Relaxed structures: CuSe

Hydrostatic pressure was applied to CuSe. The atoms and the lattice relaxed at each pressure.

CuSe (P63/mmc), at 2.5 GPa, relaxed in PBEsol (VASP):
{"group": "P6_3/mmc", "cell": {"a": 3.926, "c": 16.968}, "sites": [["Cu", "2d", "1/3", "2/3", 0.75], ["Cu", "4f", "1/3", "2/3", 0.1079], ["Se", "2c", "1/3", "2/3", 0.25], ["Se", "4e", 0, 0, 0.0705]]}

CuSe (P63/mmc), at 5 GPa, relaxed in PBEsol (VASP):
{"group": "P6_3/mmc", "cell": {"a": 3.897, "c": 16.774}, "sites": [["Cu", "2d", "1/3", "2/3", 0.75], ["Cu", "4f", "1/3", "2/3", 0.1077], ["Se", "2c", "1/3", "2/3", 0.25], ["Se", "4e", 0, 0, 0.0709]]}

CuSe (P63/mmc), at 10 GPa, relaxed in PBEsol (VASP):
{"group": "P6_3/mmc", "cell": {"a": 3.848, "c": 16.446}, "sites": [["Cu", "2d", "1/3", "2/3", 0.75], ["Cu", "4f", "1/3", "2/3", 0.1071], ["Se", "2c", "1/3", "2/3", 0.25], ["Se", "4e", 0, 0, 0.0715]]}
